Relaxed structures: Hf2S3Se

In a sheet of Hf2S3Se, every Hf atom was replaced by Ti, Zr or Sn. Each began in the structure of Hf2S3Se, and the atoms and the in-plane lattice relaxed within its symmetry.

A sheet of Ti2S3Se, relaxed in r2SCAN:
6
Lattice="5.9885 0 0 0 3.4547 0 0 0 15.9301" pbc="T T F"
S 2.004 0 6.485
S 4.98 1.727 6.5
Ti 2.977 1.727 7.848
Ti 0.02 0 7.866
S 0.994 1.727 9.258
Se 3.996 0 9.45

A sheet of Ti2S3Se, held on the lattice of Hf2S3Se, relaxed in r2SCAN:
6
Lattice="6.3685 0 0 0 3.6811 0 0 0 16.0767" pbc="T T F"
S 2.125 0 6.656
S 5.297 1.841 6.662
Ti 3.222 1.841 7.818
Ti 0.007 0 8.037
S 1.045 1.841 9.239
Se 4.225 0 9.424

A sheet of Ti2S3Se, held on the lattice of Hf2S3Se, relaxed in PBEsol:
6
Lattice="6.2726 0 0 0 3.6282 0 0 0 16.0767" pbc="T T F"
S 2.09 0 6.652
S 5.221 1.814 6.657
Ti 3.165 1.814 7.827
Ti 0.007 0 8.021
S 1.037 1.814 9.242
Se 4.162 0 9.437
